Relaxed structures: Ba2Si3Ge

In Ba2Si3Ge, every Si atom was replaced by Ga, Sn or Au. Each began in the structure of Ba2Si3Ge, and the atoms and the lattice relaxed within its symmetry.

Ba2Si3Ge (Imm2), relaxed in PBEsol (VASP):
{"group": "Imm2", "cell": {"a": 4.129, "b": 9.816, "c": 7.445}, "sites": [["Ba", "4d", 0, 0.2493, 0], ["Ge", "2b", 0, 0.5, 0.6665], ["Si", "2a", 0, 0, 0.3441], ["Si", "2a", 0, 0, 0.6635], ["Si", "2b", 0, 0.5, 0.3258]]}

Ba2Au3Ge (Imm2), relaxed in r2SCAN (GPAW):
{"group": "Imm2", "cell": {"a": 4.646, "b": 9.087, "c": 8.146}, "sites": [["Au", "2a", 0, 0, 0.3576], ["Au", "2b", 0, 0.5, 0.3094], ["Au", "2b", 0, 0.5, 0.6616], ["Ba", "4d", 0, 0.2434, 0.9985], ["Ge", "2a", 0, 0, 0.6744]]}

Ba2Ga3Ge (Imm2), held on the lattice of Ba2Si3Ge, relaxed in PBEsol (VASP):
{"group": "Imm2", "cell": {"a": 4.129, "b": 9.816, "c": 7.445}, "sites": [["Ba", "4d", 0, 0.2472, 0.9999], ["Ga", "2a", 0, 0, 0.3388], ["Ga", "2a", 0, 0, 0.6661], ["Ga", "2b", 0, 0.5, 0.3314], ["Ge", "2b", 0, 0.5, 0.6639]]}
